Relaxed structures: CsIBr2

Films of CsIBr2 with (11-20) faces were cut to different thicknesses. Each has the bulk's composition, and bare surfaces. Indices refer to the conventional cell of the ordered crystal (R-3m). The in-plane lattice was held at the bulk's, and all atoms relaxed.

CsIBr2 (R-3m), relaxed in vdW-DF3-opt1 (Quantum ESPRESSO):
{"group": "R-3m", "cell": {"a": 6.367, "c": 12.781}, "sites": [["Br", "6c", 0, 0, 0.287], ["Cs", "3a", 0, 0, 0], ["I", "3b", 0, 0, 0.5]]}

The (11-20) surface of CsIBr2 (R-3m), 6.4 Å film, relaxed in HSE06 (our DFT code):
8
Lattice="5.8439 -0.071 0 -1.7388 8.7218 0 0 0 16.2121" pbc="T T F"
I 2.922 -0.036 6.173
Br 4.752 1.96 6.184
Br -0.647 6.691 6.184
Cs 2.053 4.325 7.077
Cs 0 0 9.135
Br 3.145 2.294 10.028
I -0.869 4.361 10.039
Br 0.961 6.357 10.028

The (11-20) surface of CsIBr2 (R-3m), 6.4 Å film, relaxed in PBEsol (our DFT code):
8
Lattice="5.6756 -0.0036 0 -1.5916 8.4234 0 0 0 16.2121" pbc="T T F"
I 2.838 -0.002 6.265
Br 4.722 1.945 6.262
Br -0.638 6.474 6.262
Cs 2.042 4.21 7.063
Cs 0 0 9.149
I -0.796 4.212 9.947
Br 2.996 2.261 9.95
Br 1.088 6.159 9.95

The (11-20) surface of CsIBr2 (R-3m), 6.4 Å film, relaxed in r2SCAN (our DFT code):
8
Lattice="5.7724 -0.0425 0 -1.6764 8.5951 0 0 0 16.2121" pbc="T T F"
I 2.886 -0.021 6.231
Br 4.787 1.94 6.237
Br -0.691 6.613 6.237
Cs 2.048 4.276 7.009
Cs 0 0 9.203
Br 3.033 2.294 9.975
I -0.838 4.298 9.981
Br 1.063 6.259 9.975

The (11-20) surface of CsIBr2 (R-3m), 6.4 Å film, relaxed in vdW-DF3-opt1 (Quantum ESPRESSO):
8
Lattice="5.6271 -0.0011 0 -1.5744 8.3498 0 0 0 16.2121" pbc="T T F"
I 2.814 -0.001 6.288
Br 4.748 1.935 6.29
Br -0.695 6.413 6.29
Cs 2.026 4.174 7.007
Cs 0 0 9.206
Br 2.906 2.238 9.923
I -0.787 4.175 9.924
Br 1.147 6.111 9.923

The (11-20) surface of CsIBr2 (R-3m), 9.6 Å film, relaxed in HSE06 (our DFT code):
12
Lattice="5.8439 -0.071 0 -1.7388 8.7218 0 0 0 19.4242" pbc="T T F"
I 2.922 -0.036 6.2
Br 4.825 1.888 6.217
Br -0.72 6.763 6.217
Cs 2.053 4.325 6.565
Cs 0 0 9.712
Br 2.962 2.493 9.712
I -0.869 4.361 9.712
Br 1.143 6.158 9.712
Cs 2.053 4.325 12.859
I 2.922 -0.036 13.224
Br 4.825 1.888 13.207
Br -0.72 6.763 13.207

The (11-20) surface of CsIBr2 (R-3m), 9.6 Å film, relaxed in PBEsol (our DFT code):
12
Lattice="5.6756 -0.0036 0 -1.5916 8.4234 0 0 0 19.4242" pbc="T T F"
I 2.838 -0.002 6.395
Br 4.805 1.856 6.415
Br -0.721 6.564 6.415
Cs 2.042 4.21 6.684
Cs 0 0 9.712
Br 2.863 2.417 9.712
I -0.796 4.212 9.712
Br 1.221 6.003 9.712
Cs 2.042 4.21 12.741
I 2.838 -0.002 13.029
Br 4.805 1.856 13.009
Br -0.721 6.564 13.009

The (11-20) surface of CsIBr2 (R-3m), 9.6 Å film, relaxed in r2SCAN (our DFT code):
12
Lattice="5.7724 -0.0425 0 -1.6764 8.5951 0 0 0 19.4242" pbc="T T F"
I 2.886 -0.021 6.303
Br 4.862 1.86 6.324
Br -0.766 6.693 6.324
Cs 2.048 4.276 6.608
Cs 0 0 9.712
Br 2.903 2.447 9.712
I -0.838 4.298 9.712
Br 1.193 6.105 9.712
Cs 2.048 4.276 12.816
I 2.886 -0.021 13.121
Br 4.862 1.86 13.1
Br -0.766 6.693 13.1

The (11-20) surface of CsIBr2 (R-3m), 9.6 Å film, relaxed in vdW-DF3-opt1 (Quantum ESPRESSO):
12
Lattice="5.6271 -0.0011 0 -1.5744 8.3498 0 0 0 19.4242" pbc="T T F"
I 2.814 -0.001 6.421
Br 4.822 1.85 6.45
Br -0.769 6.499 6.45
Cs 2.026 4.174 6.686
Cs 0 0 9.712
Br 2.803 2.365 9.712
I -0.787 4.175 9.712
Br 1.249 5.984 9.712
Cs 2.026 4.174 12.738
I 2.814 -0.001 13.003
Br 4.822 1.85 12.974
Br -0.769 6.499 12.974

The (11-20) surface of CsIBr2 (R-3m), 12.8 Å film, relaxed in HSE06 (our DFT code):
16
Lattice="5.8439 -0.071 0 -1.7388 8.7218 0 0 0 22.6363" pbc="T T F"
I 2.922 -0.036 6.109
Br 4.818 1.894 6.126
Br -0.713 6.757 6.126
Cs 2.053 4.325 6.58
Cs 0 0 9.374
Br 2.943 2.515 9.694
I -0.869 4.361 9.678
Br 1.163 6.135 9.694
Br 4.954 1.739 12.942
Br -0.849 6.912 12.942
I 2.922 -0.036 12.959
Cs 2.053 4.325 13.263
Cs 0 0 16.057
Br 3.078 2.361 16.51
I -0.869 4.361 16.528
Br 1.027 6.29 16.51

The (11-20) surface of CsIBr2 (R-3m), 12.8 Å film, relaxed in PBEsol (our DFT code):
16
Lattice="5.6756 -0.0036 0 -1.5916 8.4234 0 0 0 22.6363" pbc="T T F"
I 2.838 -0.002 6.364
Br 4.788 1.874 6.378
Br -0.704 6.546 6.378
Cs 2.042 4.21 6.747
Cs 0 0 9.509
I -0.796 4.212 9.746
Br 2.841 2.441 9.772
Br 1.242 5.979 9.772
I 2.838 -0.002 12.89
Br 4.876 1.765 12.864
Br -0.792 6.655 12.864
Cs 2.042 4.21 13.127
Cs 0 0 15.89
Br 2.93 2.332 16.258
I -0.796 4.212 16.272
Br 1.154 6.088 16.258

The (11-20) surface of CsIBr2 (R-3m), 12.8 Å film, relaxed in r2SCAN (our DFT code):
16
Lattice="5.7724 -0.0425 0 -1.6764 8.5951 0 0 0 22.6363" pbc="T T F"
I 2.886 -0.021 6.24
Br 4.847 1.875 6.257
Br -0.751 6.678 6.257
Cs 2.048 4.276 6.629
Cs 0 0 9.477
Br 2.881 2.472 9.726
I -0.838 4.298 9.707
Br 1.215 6.08 9.726
I 2.886 -0.021 12.929
Br 4.939 1.761 12.91
Br -0.843 6.791 12.91
Cs 2.048 4.276 13.16
Cs 0 0 16.008
Br 2.974 2.359 16.38
I -0.838 4.298 16.397
Br 1.122 6.194 16.38

The (11-20) surface of CsIBr2 (R-3m), 12.8 Å film, relaxed in vdW-DF3-opt1 (Quantum ESPRESSO):
16
Lattice="5.6271 -0.0011 0 -1.5744 8.3498 0 0 0 22.6363" pbc="T T F"
I 2.814 -0.001 6.414
Br 4.804 1.87 6.434
Br -0.751 6.479 6.434
Cs 2.026 4.174 6.751
Cs 0 0 9.567
Br 2.781 2.391 9.781
I -0.787 4.175 9.757
Br 1.271 5.957 9.781
I 2.814 -0.001 12.879
Br 4.872 1.782 12.856
Br -0.82 6.567 12.856
Cs 2.026 4.174 13.07
Cs 0 0 15.885
Br 2.85 2.303 16.203
I -0.787 4.175 16.222
Br 1.203 6.045 16.203

The (11-20) surface of CsIBr2 (R-3m), 16.1 Å film, relaxed in HSE06 (our DFT code):
20
Lattice="5.8439 -0.071 0 -1.7388 8.7218 0 0 0 25.8484" pbc="T T F"
I 2.922 -0.036 6.079
Br 4.824 1.888 6.096
Br -0.719 6.763 6.096
Cs 2.053 4.325 6.5
Cs 0 0 9.417
Br 2.95 2.509 9.622
I -0.869 4.361 9.613
Br 1.155 6.142 9.622
I 2.922 -0.036 12.924
Br 4.982 1.705 12.924
Cs 2.053 4.325 12.924
Br -0.877 6.946 12.924
Br 2.95 2.509 16.226
I -0.869 4.361 16.235
Br 1.155 6.142 16.226
Cs 0 0 16.431
Cs 2.053 4.325 19.348
I 2.922 -0.036 19.769
Br 4.824 1.888 19.753
Br -0.719 6.763 19.753

The (11-20) surface of CsIBr2 (R-3m), 16.1 Å film, relaxed in PBEsol (our DFT code):
20
Lattice="5.6756 -0.0036 0 -1.5916 8.4234 0 0 0 25.8484" pbc="T T F"
I 2.838 -0.002 6.38
Br 4.793 1.869 6.395
Br -0.709 6.551 6.395
Cs 2.042 4.21 6.734
Cs 0 0 9.575
I -0.796 4.212 9.742
Br 2.856 2.426 9.757
Br 1.228 5.994 9.757
I 2.838 -0.002 12.924
Br 4.9 1.736 12.924
Cs 2.042 4.21 12.924
Br -0.816 6.684 12.924
Br 2.856 2.426 16.092
I -0.796 4.212 16.107
Br 1.228 5.994 16.092
Cs 0 0 16.273
Cs 2.042 4.21 19.115
I 2.838 -0.002 19.469
Br 4.793 1.869 19.453
Br -0.709 6.551 19.453

The (11-20) surface of CsIBr2 (R-3m), 16.1 Å film, relaxed in r2SCAN (our DFT code):
20
Lattice="5.7724 -0.0425 0 -1.6764 8.5951 0 0 0 25.8484" pbc="T T F"
I 2.886 -0.021 6.212
Br 4.851 1.87 6.23
Br -0.755 6.682 6.23
Cs 2.048 4.276 6.574
Cs 0 0 9.498
Br 2.894 2.459 9.671
I -0.838 4.298 9.66
Br 1.202 6.094 9.671
I 2.886 -0.021 12.924
Br 4.963 1.732 12.924
Cs 2.048 4.276 12.924
Br -0.867 6.82 12.924
Br 2.894 2.459 16.177
I -0.838 4.298 16.188
Br 1.202 6.094 16.177
Cs 0 0 16.351
Cs 2.048 4.276 19.275
I 2.886 -0.021 19.637
Br 4.851 1.87 19.619
Br -0.755 6.682 19.619

The (11-20) surface of CsIBr2 (R-3m), 16.1 Å film, relaxed in vdW-DF3-opt1 (Quantum ESPRESSO):
20
Lattice="5.6271 -0.0011 0 -1.5744 8.3498 0 0 0 25.8484" pbc="T T F"
I 2.814 -0.001 6.436
Br 4.809 1.865 6.458
Br -0.756 6.484 6.458
Cs 2.026 4.174 6.754
Cs 0 0 9.625
Br 2.796 2.374 9.778
I -0.787 4.175 9.768
Br 1.257 5.974 9.778
I 2.814 -0.001 12.924
Br 4.896 1.753 12.924
Cs 2.026 4.174 12.924
Br -0.843 6.596 12.924
Br 2.796 2.374 16.07
I -0.787 4.175 16.081
Br 1.257 5.974 16.07
Cs 0 0 16.223
Cs 2.026 4.174 19.094
I 2.814 -0.001 19.412
Br 4.809 1.865 19.391
Br -0.756 6.484 19.391
